Crystal record: Cd7S2Te5 (R3m)

Cd7S2Te5 was modelled from Zn7S2Te5 (R3m; itself made from ZnTe by substitution) by replacing Zn by Cd.

We optimised the atoms and lattice with plane-wave r2SCAN in our DFT code, keeping the symmetry. We then ran the hybrid HSE06 (our DFT code) on the result.

Computing times, on virtual CPUs of a shared AMD EPYC server
Method | k-points | One run
r2SCAN (our DFT code) | 7×7×7 | 3 min on 4 CPUs
r2SCAN+rVV10 (our DFT code) | 7×7×7 | 1.8 min on 2 CPUs
HSE06 (our DFT code) | 4×4×4 | 82 s on 8 CPUs
PBE0+SOC (our DFT code) | 4×4×4 | 7.4 min on 16 CPUs
One run is the wall time to compute the 14-atom cell from scratch, at fixed geometry with those k-points, plus any analysis of its bands, orbitals and charges, which differs between methods.

Spin-orbit coupling is left out of the properties listed below, though the crystal holds Te. The formation energy's elemental references include the S8 molecule. For the thermal conductivity, force constants were fitted to randomly displaced supercells, with k-meshes of their own, for the phonons' Boltzmann equation with three-phonon, four-phonon and isotope scattering. The crystal is perfect, ordered and at its 0 K volume, and conduction and scattering by electrons are left out. With r2SCAN or PBEsol, half of about 90 measured crystals came within a fifth and nine in ten within a factor of 2, not counting the softest and most anharmonic, for which no value is given. Heat that tunnels between modes is added, by Wigner's formula. Where no program gave Born charges under r2SCAN, PBEsol's were used, which in eleven tests changed a value by up to 4%. A random alloy can conduct several times less than an ordered one, and tens of times less if its masses differ widely. A learned potential lacks long-range dipole forces, and is typically 10 to 25% from DFT.

data_Cd7S2Te5
_symmetry_space_group_name_H-M 'R3m'
_symmetry_Int_Tables_number 160
_cell_length_a 4.499
_cell_length_b 4.499
_cell_length_c 77.285
_cell_angle_alpha 90
_cell_angle_beta 90
_cell_angle_gamma 120
loop_
_atom_site_label
_atom_site_fract_x
_atom_site_fract_y
_atom_site_fract_z
S1 0 0 0.1057
S2 0 0 0.681
Cd1 0 0 0.6481
Cd2 0 0 0.9312
Cd3 0 0 0.2144
Cd4 0 0 0.4975
Cd5 0 0 0.7806
Cd6 0 0 0.0728
Cd7 0 0 0.3559
Te1 0 0 0.9678
Te2 0 0 0.2509
Te3 0 0 0.5341
Te4 0 0 0.8173
Te5 0 0 0.3926

At 0 K, r2SCAN finds no imaginary vibration at the zone centre.

Method | Band gap (eV) | Formation energy (eV/atom) | Volume per atom (Å³) | Mean lattice thermal conductivity at 300 K (W/(m K))
r2SCAN | 0.58 | −0.600 | 32.26 | 3.24
HSE06 | 0.97 | n/a | n/a | n/a

In r2SCAN the gap is direct; the valence edge is mainly Te p. Local-orbital LDA in the program CP2K disagrees on the band gap, giving 0.06 eV. PBEsol in our DFT code disagrees on the band gap, giving 0.13 eV.

The measured band gap is 1.431 eV (Zapata-Torres et al., 2005; on samples of about this composition whose sites are disordered), while HSE06 gives 0.97 eV.